Relaxed structures: Ir4Ni5

One point defect at a time was put into Ir4Ni5: Ni vacancy (next to 8 Ir and 4 Ni); Ni vacancy (next to 6 Ir and 6 Ni); Ir vacancy. The perfect cell has 27 atoms. Its lattice was held, and the atoms relaxed.

A neutral Ni vacancy (next to 8 Ir and 4 Ni) in Ir4Ni5 (I4/mmm), 27-atom cell, relaxed in r2SCAN:
{"group": "I4/mmm", "cell": {"a": 7.805, "c": 10.864}, "sites": [["Ir", "8h", 0.1666, 0.1666, 0.5], ["Ir", "16m", 0.1645, 0.1645, 0.1662], ["Ni", "4e", 0, 0, 0.3333], ["Ni", "8i", 0, 0.3248, 0], ["Ni", "16n", 0, 0.3339, 0.3339]]}

A neutral Ni vacancy (next to 8 Ir and 4 Ni) in Ir4Ni5 (I4/mmm), 27-atom cell, relaxed in PBEsol:
{"group": "I4/mmm", "cell": {"a": 7.77, "c": 10.852}, "sites": [["Ir", "8h", 0.1666, 0.1666, 0.5], ["Ir", "16m", 0.1646, 0.1646, 0.1659], ["Ni", "4e", 0, 0, 0.3331], ["Ni", "8i", 0, 0.3254, 0], ["Ni", "16n", 0, 0.3335, 0.3337]]}

A neutral Ni vacancy (next to 8 Ir and 4 Ni) in Ir4Ni5 (I4/mmm), 27-atom cell, relaxed in r2SCAN+rVV10:
{"group": "I4/mmm", "cell": {"a": 7.782, "c": 10.823}, "sites": [["Ir", "8h", 0.1665, 0.1665, 0.5], ["Ir", "16m", 0.1645, 0.1645, 0.166], ["Ni", "4e", 0, 0, 0.3332], ["Ni", "8i", 0, 0.3258, 0], ["Ni", "16n", 0, 0.3342, 0.3338]]}

A neutral Ni vacancy (next to 6 Ir and 6 Ni) in Ir4Ni5 (I4/mmm), 27-atom cell, relaxed in r2SCAN:
{"group": "Imm2", "cell": {"a": 7.805, "b": 10.864, "c": 7.805}, "sites": [["Ir", "4c", 0.1666, 0.5, 0.8365], ["Ir", "4c", 0.1699, 0.5, 0.1677], ["Ir", "8e", 0.1631, 0.1649, 0.8322], ["Ir", "8e", 0.1655, 0.1669, 0.1653], ["Ni", "2a", 0, 0, 0.3314], ["Ni", "2a", 0, 0, 0.9964], ["Ni", "4c", 0.1685, 0.5, 0.4987], ["Ni", "4d", 0, 0.3323, 0.6686], ["Ni", "4d", 0, 0.3334, 0.3341], ["Ni", "4d", 0, 0.3337, 0.0009], ["Ni", "8e", 0.1678, 0.1663, 0.5004]]}

A neutral Ni vacancy (next to 6 Ir and 6 Ni) in Ir4Ni5 (I4/mmm), 27-atom cell, relaxed in PBEsol:
{"group": "Imm2", "cell": {"a": 7.77, "b": 10.852, "c": 7.77}, "sites": [["Ir", "4c", 0.1667, 0.5, 0.8361], ["Ir", "4c", 0.1703, 0.5, 0.1676], ["Ir", "8e", 0.1632, 0.165, 0.8323], ["Ir", "8e", 0.1656, 0.1669, 0.1656], ["Ni", "2a", 0, 0, 0.3316], ["Ni", "2a", 0, 0, 0.9974], ["Ni", "4c", 0.1687, 0.5, 0.4988], ["Ni", "4d", 0, 0.3323, 0.6686], ["Ni", "4d", 0, 0.3337, 0.3337], ["Ni", "4d", 0, 0.3339, 0.001], ["Ni", "8e", 0.1679, 0.1664, 0.5001]]}

A neutral Ni vacancy (next to 6 Ir and 6 Ni) in Ir4Ni5 (I4/mmm), 27-atom cell, relaxed in r2SCAN+rVV10:
{"group": "Imm2", "cell": {"a": 7.782, "b": 10.823, "c": 7.782}, "sites": [["Ir", "4c", 0.1666, 0.5, 0.8364], ["Ir", "4c", 0.1699, 0.5, 0.1675], ["Ir", "8e", 0.163, 0.1648, 0.8322], ["Ir", "8e", 0.1655, 0.1669, 0.1653], ["Ni", "2a", 0, 0, 0.3324], ["Ni", "2a", 0, 0, 0.9967], ["Ni", "4c", 0.1681, 0.5, 0.4987], ["Ni", "4d", 0, 0.3323, 0.6682], ["Ni", "4d", 0, 0.3334, 0.3344], ["Ni", "4d", 0, 0.3337, 0.0008], ["Ni", "8e", 0.1672, 0.1662, 0.5004]]}

A neutral Ir vacancy in Ir4Ni5 (I4/mmm), 27-atom cell, relaxed in r2SCAN:
{"group": "Fmm2", "cell": {"a": 10.864, "b": 11.038, "c": 11.038}, "sites": [["Ir", "4a", 0, 0, 0.6638], ["Ir", "8c", 0, 0.1647, 0.4991], ["Ir", "8d", 0.1655, 0, 0.1675], ["Ir", "8d", 0.1703, 0, 0.8337], ["Ir", "16e", 0.1669, 0.1661, 0.9997], ["Ni", "4a", 0, 0, 0.0013], ["Ni", "8c", 0, 0.1634, 0.1669], ["Ni", "8c", 0, 0.1683, 0.8336], ["Ni", "8d", 0.1615, 0, 0.4982], ["Ni", "16e", 0.1633, 0.1633, 0.3331], ["Ni", "16e", 0.1668, 0.1677, 0.6678]]}

A neutral Ir vacancy in Ir4Ni5 (I4/mmm), 27-atom cell, relaxed in PBEsol:
{"group": "Fmm2", "cell": {"a": 10.852, "b": 10.989, "c": 10.989}, "sites": [["Ir", "4a", 0, 0, 0.6643], ["Ir", "8c", 0, 0.165, 0.4993], ["Ir", "8d", 0.1657, 0, 0.1673], ["Ir", "8d", 0.1698, 0, 0.8336], ["Ir", "16e", 0.1669, 0.1662, 0.9998], ["Ni", "4a", 0, 0, 0.0015], ["Ni", "8c", 0, 0.164, 0.1668], ["Ni", "8c", 0, 0.1682, 0.8337], ["Ni", "8d", 0.1619, 0, 0.4979], ["Ni", "16e", 0.1637, 0.1632, 0.3332], ["Ni", "16e", 0.1668, 0.1674, 0.6676]]}

A neutral Ir vacancy in Ir4Ni5 (I4/mmm), 27-atom cell, relaxed in r2SCAN+rVV10:
{"group": "Fmm2", "cell": {"a": 10.823, "b": 11.006, "c": 11.006}, "sites": [["Ir", "4a", 0, 0, 0.6639], ["Ir", "8c", 0, 0.1642, 0.4987], ["Ir", "8d", 0.1649, 0, 0.1678], ["Ir", "8d", 0.1701, 0, 0.8337], ["Ir", "16e", 0.1668, 0.1662, 0.9998], ["Ni", "4a", 0, 0, 0.0012], ["Ni", "8c", 0, 0.1639, 0.1672], ["Ni", "8c", 0, 0.1684, 0.8334], ["Ni", "8d", 0.1618, 0, 0.4981], ["Ni", "16e", 0.1633, 0.1634, 0.3329], ["Ni", "16e", 0.1669, 0.1678, 0.668]]}
